Relaxed structures: Sc4AgZn2In

In Sc4AgZn2In, one Zn atom in 8 was replaced by Mg, Al or Ga. All runs used one cell of 32 atoms, in which the atoms and the lattice relaxed.

Mg substituting for Zn in Sc4AgZn2In (R-3m), 1 in 8, relaxed in r2SCAN:
{"group": "R3m", "cell": {"a": 9.698, "c": 23.742}, "sites": [["Ag", "3a", 0, 0, 0.4964], ["Ag", "9b", 0.0083, 0.5042, 0.4985], ["In", "3a", 0, 0, 0.9982], ["In", "9b", 0.1716, 0.3432, 0.3356], ["Mg", "3a", 0, 0, 0.7478], ["Sc", "3a", 0, 0, 0.1283], ["Sc", "3a", 0, 0, 0.3749], ["Sc", "3a", 0, 0, 0.6161], ["Sc", "3a", 0, 0, 0.8747], ["Sc", "9b", 0.0042, 0.5021, 0.873], ["Sc", "9b", 0.0085, 0.5042, 0.1297], ["Sc", "9b", 0.1695, 0.3389, 0.9549], ["Sc", "9b", 0.1729, 0.3459, 0.7114], ["Zn", "3a", 0, 0, 0.2495], ["Zn", "9b", 0.1678, 0.3357, 0.5845], ["Zn", "9b", 0.1684, 0.3368, 0.0837]]}

Mg substituting for Zn in Sc4AgZn2In (R-3m), 1 in 8, relaxed in PBEsol:
{"group": "R3m", "cell": {"a": 9.606, "c": 23.524}, "sites": [["Ag", "3a", 0, 0, 0.9962], ["Ag", "9b", 0.0068, 0.5034, 0.9988], ["In", "3a", 0, 0, 0.4982], ["In", "9b", 0.1714, 0.3428, 0.8355], ["Mg", "3a", 0, 0, 0.2477], ["Sc", "3a", 0, 0, 0.1162], ["Sc", "3a", 0, 0, 0.3747], ["Sc", "3a", 0, 0, 0.6279], ["Sc", "3a", 0, 0, 0.8747], ["Sc", "9b", 0.0037, 0.5019, 0.3731], ["Sc", "9b", 0.0082, 0.5041, 0.6295], ["Sc", "9b", 0.1694, 0.3388, 0.4552], ["Sc", "9b", 0.1728, 0.3456, 0.2113], ["Zn", "3a", 0, 0, 0.7494], ["Zn", "9b", 0.1679, 0.3358, 0.0849], ["Zn", "9b", 0.1686, 0.3372, 0.5834]]}

Al substituting for Zn in Sc4AgZn2In (R-3m), 1 in 8, relaxed in r2SCAN:
{"group": "R3m", "cell": {"a": 9.665, "c": 23.687}, "sites": [["Ag", "3a", 0, 0, 0.4984], ["Ag", "9b", 0.1705, 0.3411, 0.8354], ["Al", "3a", 0, 0, 0.2487], ["In", "3a", 0, 0, 0.9991], ["In", "9b", 0.1674, 0.3349, 0.3334], ["Sc", "3a", 0, 0, 0.1253], ["Sc", "3a", 0, 0, 0.3781], ["Sc", "3a", 0, 0, 0.6205], ["Sc", "3a", 0, 0, 0.8707], ["Sc", "9b", 0.0026, 0.5013, 0.6227], ["Sc", "9b", 0.1667, 0.3333, 0.7125], ["Sc", "9b", 0.1677, 0.3353, 0.4612], ["Sc", "9b", 0.1689, 0.3378, 0.2053], ["Zn", "3a", 0, 0, 0.7467], ["Zn", "9b", 0.1673, 0.3347, 0.0833], ["Zn", "9b", 0.1677, 0.3353, 0.5837]]}

Al substituting for Zn in Sc4AgZn2In (R-3m), 1 in 8, relaxed in PBEsol:
{"group": "R3m", "cell": {"a": 9.574, "c": 23.472}, "sites": [["Ag", "3a", 0, 0, 0.0024], ["Ag", "9b", 0.0084, 0.5042, 0.9977], ["Al", "3a", 0, 0, 0.2517], ["In", "3a", 0, 0, 0.5013], ["In", "9b", 0.0023, 0.5012, 0.4998], ["Sc", "3a", 0, 0, 0.1225], ["Sc", "3a", 0, 0, 0.3751], ["Sc", "3a", 0, 0, 0.6293], ["Sc", "3a", 0, 0, 0.8798], ["Sc", "9b", 0.0006, 0.5003, 0.1209], ["Sc", "9b", 0.0023, 0.5012, 0.3722], ["Sc", "9b", 0.0049, 0.5025, 0.6278], ["Sc", "9b", 0.1676, 0.3352, 0.2103], ["Zn", "3a", 0, 0, 0.754], ["Zn", "9b", 0.0021, 0.5011, 0.7501], ["Zn", "9b", 0.0028, 0.5014, 0.2492]]}

Ga substituting for Zn in Sc4AgZn2In (R-3m), 1 in 8, relaxed in r2SCAN:
{"group": "R3m", "cell": {"a": 9.657, "c": 23.672}, "sites": [["Ag", "3a", 0, 0, 0.4976], ["Ag", "9b", 0.1669, 0.3339, 0.8339], ["Ga", "3a", 0, 0, 0.2483], ["In", "3a", 0, 0, 0.9987], ["In", "9b", 0.1697, 0.3393, 0.3345], ["Sc", "3a", 0, 0, 0.1266], ["Sc", "3a", 0, 0, 0.3766], ["Sc", "3a", 0, 0, 0.6194], ["Sc", "3a", 0, 0, 0.8714], ["Sc", "9b", 0.1667, 0.3333, 0.4616], ["Sc", "9b", 0.1672, 0.3344, 0.2059], ["Sc", "9b", 0.1677, 0.3353, 0.9556], ["Sc", "9b", 0.168, 0.3361, 0.7123], ["Zn", "3a", 0, 0, 0.7472], ["Zn", "9b", 0.1675, 0.3351, 0.0835], ["Zn", "9b", 0.168, 0.336, 0.584]]}

Ga substituting for Zn in Sc4AgZn2In (R-3m), 1 in 8, relaxed in PBEsol:
{"group": "R3m", "cell": {"a": 9.565, "c": 23.455}, "sites": [["Ag", "3a", 0, 0, 0.503], ["Ag", "9b", 0.0021, 0.501, 0.4989], ["Ga", "3a", 0, 0, 0.752], ["In", "3a", 0, 0, 0.0017], ["In", "9b", 0.0063, 0.5032, 0.9988], ["Sc", "3a", 0, 0, 0.1288], ["Sc", "3a", 0, 0, 0.3809], ["Sc", "3a", 0, 0, 0.6239], ["Sc", "3a", 0, 0, 0.8738], ["Sc", "9b", 0.0005, 0.5002, 0.8718], ["Sc", "9b", 0.0015, 0.5008, 0.1273], ["Sc", "9b", 0.0023, 0.5012, 0.3774], ["Sc", "9b", 0.0031, 0.5015, 0.621], ["Zn", "3a", 0, 0, 0.2537], ["Zn", "9b", 0.0025, 0.5013, 0.25], ["Zn", "9b", 0.0034, 0.5017, 0.7489]]}
